Relaxed structures from a DFT study of P on B's site in BN (F-43m)

They can include metastable forms, forms that only their symmetry keeps from distorting, and reference structures, such as a clean host or a free molecule. Many lattices were held, and may come from another functional.

A supercell with the defect (31 B, 32 N and 1 P atoms, charge +1, net moment 1 μB), relaxed in r2SCAN:
64
Lattice="0 7.2267 0 -7.2267 0 0 0 0 7.2267" pbc="T T T"
B -1.829 1.828 0.008
B -3.618 3.618 0.001
B -5.407 5.407 0.021
P -0.115 0.115 0.115
N -2.715 0.898 0.899
N -4.503 2.721 0.904
N -0.899 2.715 0.899
N -6.318 4.507 0.907
N -2.721 4.503 0.904
N -4.507 6.317 0.907
N -6.204 0.957 0.958
N -0.957 6.204 0.958
B -1.829 0.008 1.829
B -3.609 1.809 1.809
B -0.008 1.828 1.829
B -5.412 3.612 1.814
B -1.809 3.609 1.809
B -7.212 5.36 1.842
B -3.613 5.412 1.814
B -5.36 7.212 1.842
N -4.503 0.904 2.722
N -0.899 0.898 2.716
N -6.32 2.72 2.72
N -2.708 2.708 2.708
N -4.516 4.516 2.715
N -0.904 4.503 2.722
N -6.319 6.319 2.708
N -2.72 6.32 2.72
B -3.618 0 3.619
B -5.412 1.813 3.613
B -1.809 1.809 3.609
B -3.614 3.613 3.614
B -0.001 3.618 3.619
B -5.418 5.417 3.621
B -1.814 5.412 3.613
B -7.225 7.224 3.612
N -6.318 0.907 4.507
N -2.721 0.904 4.503
N -4.516 2.714 4.517
N -0.904 2.721 4.503
N -6.326 4.524 4.524
N -2.715 4.516 4.517
N -4.524 6.326 4.524
N -0.907 6.317 4.507
B -5.407 0.021 5.407
B -7.212 1.841 5.361
B -3.613 1.813 5.412
B -5.418 3.62 5.418
B -1.814 3.612 5.412
B -3.621 5.417 5.418
B -0.021 5.407 5.407
B -1.841 7.212 5.361
N -0.957 0.957 6.204
N -4.507 0.907 6.318
N -6.319 2.708 6.319
N -2.72 2.72 6.321
N -4.524 4.524 6.326
N -0.907 4.507 6.318
N -6.334 6.334 6.334
N -2.708 6.319 6.319
B -5.36 1.841 7.213
B -7.225 3.611 7.225
B -1.841 5.36 7.213
B -3.611 7.224 7.225

A supercell with the defect (107 B, 108 N and 1 P atoms, charge +1, net moment 1 μB), relaxed in r2SCAN:
216
Lattice="0 10.84 0 -10.84 0 0 0 0 10.84" pbc="T T T"
B -7.213 0 0
B -1.832 1.832 0.008
B -9.029 5.42 -0.001
B -5.421 5.421 -0.001
B -7.224 7.224 0.003
B 0 7.213 0
B -9.017 9.017 0.024
B -5.419 9.029 -0.001
P -0.115 0.115 0.115
N -6.32 0.904 0.904
N -2.718 0.898 0.898
N -8.11 2.727 0.904
N -4.517 2.711 0.903
N -0.898 2.717 0.898
N -9.933 4.517 0.902
N -6.318 4.52 0.903
N -2.711 4.517 0.902
N -8.127 6.32 0.905
N -4.52 6.318 0.903
N -0.904 6.319 0.904
N -9.932 8.117 0.91
N -6.32 8.126 0.905
N -2.727 8.11 0.904
N -8.117 9.931 0.91
N -4.517 9.933 0.902
N -9.814 0.957 0.959
N -0.958 9.815 0.958
B -1.832 0.008 1.832
B -7.211 1.811 1.811
B -3.621 1.809 1.809
B -0.008 1.832 1.832
B -9.027 3.623 1.81
B -5.417 3.616 1.808
B -1.809 3.621 1.809
B -10.838 5.417 1.809
B -7.222 5.419 1.809
B -3.616 5.417 1.808
B -9.023 7.213 1.814
B -5.419 7.222 1.809
B -1.811 7.211 1.811
B -10.825 8.969 1.847
B -7.213 9.023 1.814
B -3.623 9.027 1.81
B -8.968 10.825 1.847
B -5.417 10.838 1.809
N -8.11 0.904 2.727
N -4.517 0.902 2.711
N -0.898 0.898 2.718
N -9.933 2.72 2.72
N -6.319 2.712 2.712
N -2.708 2.708 2.708
N -8.126 4.518 2.712
N -4.516 4.515 2.71
N -0.902 4.517 2.711
N -9.934 6.318 2.713
N -6.322 6.322 2.712
N -2.712 6.318 2.712
N -8.125 8.125 2.713
N -4.518 8.126 2.712
N -0.904 8.11 2.727
N -9.931 9.931 2.711
N -6.319 9.934 2.713
N -2.72 9.933 2.72
B -9.027 1.81 3.623
B -5.417 1.808 3.616
B -1.809 1.809 3.621
B -10.838 3.621 3.621
B -7.223 3.615 3.615
B -3.614 3.614 3.614
B -9.03 5.419 3.618
B -5.419 5.419 3.615
B -1.808 5.417 3.616
B -10.838 7.213 3.626
B -7.223 7.223 3.618
B -3.615 7.223 3.615
B -9.024 9.024 3.623
B -5.419 9.03 3.618
B -1.81 9.027 3.623
B -10.837 10.838 3.624
B -7.213 10.838 3.626
B -3.621 10.838 3.621
N -9.933 0.902 4.517
N -6.318 0.903 4.52
N -2.711 0.902 4.517
N -8.126 2.712 4.518
N -4.516 2.71 4.516
N -0.903 2.711 4.517
N -9.935 4.52 4.52
N -6.322 4.517 4.517
N -2.71 4.515 4.516
N -8.129 6.323 4.52
N -4.517 6.322 4.517
N -0.903 6.318 4.52
N -9.935 8.127 4.52
N -6.323 8.128 4.52
N -2.712 8.126 4.518
N -8.127 9.934 4.52
N -4.52 9.935 4.52
N -0.902 9.933 4.517
B -9.029 0 5.419
B -5.421 0 5.421
B -10.838 1.809 5.417
B -7.222 1.809 5.419
B -3.616 1.808 5.417
B -9.03 3.618 5.419
B -5.419 3.615 5.419
B -1.808 3.616 5.417
B -7.225 5.421 5.421
B -3.615 5.419 5.419
B 0.001 5.421 5.421
B -9.031 7.226 5.424
B -5.421 7.225 5.421
B -1.809 7.222 5.419
B -7.225 9.031 5.424
B -3.618 9.03 5.419
B 0.001 9.029 5.419
B -1.809 10.838 5.417
N -8.127 0.905 6.321
N -4.52 0.903 6.318
N -0.904 0.904 6.32
N -9.934 2.713 6.319
N -6.322 2.712 6.322
N -2.712 2.712 6.319
N -8.129 4.519 6.323
N -4.517 4.517 6.322
N -0.903 4.52 6.318
N -9.936 6.325 6.326
N -6.325 6.324 6.325
N -2.712 6.322 6.322
N -8.132 8.132 6.328
N -4.52 8.128 6.323
N -0.905 8.126 6.32
N -9.937 9.937 6.322
N -6.326 9.936 6.326
N -2.713 9.934 6.319
B -7.224 0.003 7.224
B 0 0 7.213
B -9.023 1.815 7.213
B -5.419 1.809 7.222
B -1.811 1.811 7.211
B -10.838 3.626 7.213
B -7.223 3.618 7.223
B -3.615 3.615 7.223
B -9.031 5.424 7.225
B -5.421 5.421 7.225
B -1.809 5.419 7.222
B -7.228 7.228 7.228
B -3.618 7.223 7.223
B -0.003 7.224 7.224
B -9.035 9.035 7.226
B -5.424 9.031 7.225
B -1.814 9.023 7.213
B -3.626 10.838 7.213
N -9.931 0.91 8.117
N -6.321 0.905 8.127
N -2.727 0.904 8.11
N -8.125 2.713 8.125
N -4.518 2.712 8.126
N -0.904 2.727 8.11
N -9.935 4.52 8.127
N -6.323 4.519 8.129
N -2.712 4.518 8.126
N -8.132 6.328 8.132
N -4.52 6.323 8.129
N -0.905 6.32 8.127
N -9.942 8.135 8.135
N -6.328 8.132 8.132
N -2.713 8.125 8.125
N -8.135 9.942 8.135
N -4.52 9.934 8.127
N -0.91 9.931 8.117
B -9.017 0.024 9.017
B -5.419 0 9.029
B -10.825 1.847 8.968
B -7.213 1.815 9.023
B -3.623 1.81 9.027
B -9.024 3.623 9.024
B -5.419 3.618 9.03
B -1.81 3.623 9.027
B -7.225 5.424 9.031
B -3.618 5.419 9.03
B 0.001 5.42 9.029
B -9.035 7.226 9.035
B -5.424 7.226 9.031
B -1.814 7.213 9.023
B -7.226 9.035 9.035
B -3.623 9.024 9.024
B -0.024 9.017 9.017
B -1.847 10.825 8.968
N -0.959 0.957 9.814
N -8.117 0.91 9.931
N -4.517 0.902 9.933
N -9.931 2.711 9.931
N -6.319 2.713 9.934
N -2.72 2.72 9.933
N -8.127 4.52 9.935
N -4.52 4.52 9.935
N -0.902 4.517 9.933
N -9.937 6.322 9.937
N -6.326 6.325 9.936
N -2.713 6.318 9.934
N -8.135 8.135 9.942
N -4.52 8.127 9.935
N -0.91 8.117 9.932
N -9.947 9.947 9.947
N -6.322 9.937 9.937
N -2.711 9.931 9.931
B -8.968 1.847 10.825
B -5.417 1.809 10.838
B -10.838 3.624 10.838
B -7.213 3.626 10.838
B -3.621 3.621 10.838
B -1.809 5.417 10.838
B -3.626 7.213 10.838
B -1.847 8.969 10.825
B -3.624 10.838 10.837

A supercell with the defect (31 B, 32 N and 1 P atoms, charge +1, net moment 1 μB), relaxed in HSE06 with r2SCAN's correction to the forces for the k-mesh:
64
Lattice="0 7.1949 0 -7.1949 0 0 0 0 7.1949" pbc="T T T"
B -1.818 1.819 0.005
B -5.381 5.383 0.018
P -0.111 0.113 0.111
N -2.703 0.892 0.894
N -4.482 2.707 0.9
N -0.894 2.701 0.894
N -6.289 4.485 0.903
N -2.709 4.481 0.9
N -4.487 6.288 0.903
N -6.176 0.952 0.954
N -0.954 6.174 0.954
B -1.818 0.007 1.818
B -3.591 1.8 1.799
B -0.005 1.819 1.817
B -5.386 3.596 1.803
B -1.799 3.593 1.799
B -7.178 5.337 1.831
B -3.594 5.388 1.803
B -5.335 7.18 1.831
N -4.482 0.898 2.709
N -0.894 0.892 2.703
N -6.292 2.706 2.708
N -2.695 2.694 2.695
N -4.496 4.494 2.702
N -0.9 4.481 2.709
N -6.291 6.289 2.696
N -2.708 6.29 2.708
B -3.6 0 3.6
B -5.386 1.805 3.594
B -1.799 1.8 3.591
B -7.193 3.602 3.6
B -3.595 3.597 3.595
B -5.391 5.393 3.602
B -1.803 5.388 3.594
B -7.191 7.193 3.594
N -6.289 0.901 4.487
N -2.709 0.898 4.482
N -4.496 2.7 4.496
N -0.9 2.707 4.482
N -6.298 4.501 4.503
N -2.702 4.494 4.496
N -4.503 6.296 4.503
N -0.903 6.288 4.487
B -7.178 1.833 5.335
B -1.831 7.18 5.335
B -5.381 0.02 5.381
B -3.594 1.805 5.386
B -5.391 3.604 5.391
B -1.803 3.596 5.386
B -3.602 5.393 5.391
B -0.018 5.383 5.381
N -0.954 0.952 6.176
N -4.487 0.901 6.289
N -6.291 2.694 6.291
N -2.708 2.706 6.292
N -4.503 4.501 6.298
N -0.903 4.485 6.289
N -6.305 6.303 6.305
N -2.696 6.289 6.291
B -5.335 1.833 7.178
B -7.191 3.595 7.191
B -3.6 3.602 7.193
B -1.831 5.337 7.178
B -3.594 7.193 7.191

A supercell with the defect (31 B, 32 N and 1 P atoms, charge +1, net moment 1 μB), relaxed in PBEsol with r2SCAN's correction to the forces for the k-mesh:
64
Lattice="0 7.2134 0 -7.2134 0 0 0 0 7.2134" pbc="T T T"
B -1.823 1.825 0.007
B -5.392 5.394 0.019
P -0.103 0.105 0.103
N -2.71 0.895 0.897
N -4.495 2.715 0.903
N -0.897 2.708 0.897
N -6.306 4.497 0.905
N -2.717 4.492 0.903
N -4.499 6.304 0.905
N -6.194 0.957 0.959
N -0.959 6.192 0.959
B -1.823 0.009 1.823
B -3.601 1.805 1.803
B -0.007 1.825 1.823
B -5.4 3.606 1.808
B -1.803 3.603 1.803
B -7.196 5.351 1.836
B -3.604 5.402 1.808
B -5.349 7.198 1.836
N -4.495 0.901 2.716
N -0.897 0.895 2.71
N -6.309 2.713 2.715
N -2.703 2.701 2.703
N -4.508 4.506 2.709
N -0.903 4.492 2.717
N -6.308 6.306 2.703
N -2.715 6.307 2.715
B -3.61 0 3.61
B -5.399 1.81 3.604
B -1.803 1.805 3.601
B -7.211 3.612 3.61
B -3.604 3.607 3.604
B -5.405 5.407 3.611
B -1.808 5.402 3.604
B -7.21 7.212 3.604
N -6.306 0.903 4.499
N -2.716 0.901 4.495
N -4.508 2.707 4.508
N -0.903 2.715 4.495
N -6.314 4.512 4.514
N -2.709 4.506 4.508
N -4.514 6.312 4.514
N -0.905 6.304 4.499
B -7.196 1.838 5.349
B -1.836 7.198 5.349
B -5.392 0.021 5.392
B -3.604 1.81 5.399
B -5.405 3.613 5.405
B -1.808 3.606 5.4
B -3.611 5.407 5.405
B -0.019 5.394 5.392
N -0.959 0.957 6.194
N -4.499 0.903 6.306
N -6.308 2.701 6.308
N -2.715 2.713 6.309
N -4.514 4.512 6.314
N -0.905 4.497 6.306
N -6.315 6.313 6.315
N -2.703 6.306 6.308
B -5.349 1.838 7.196
B -7.21 3.606 7.21
B -3.61 3.612 7.211
B -1.836 5.351 7.196
B -3.604 7.212 7.21
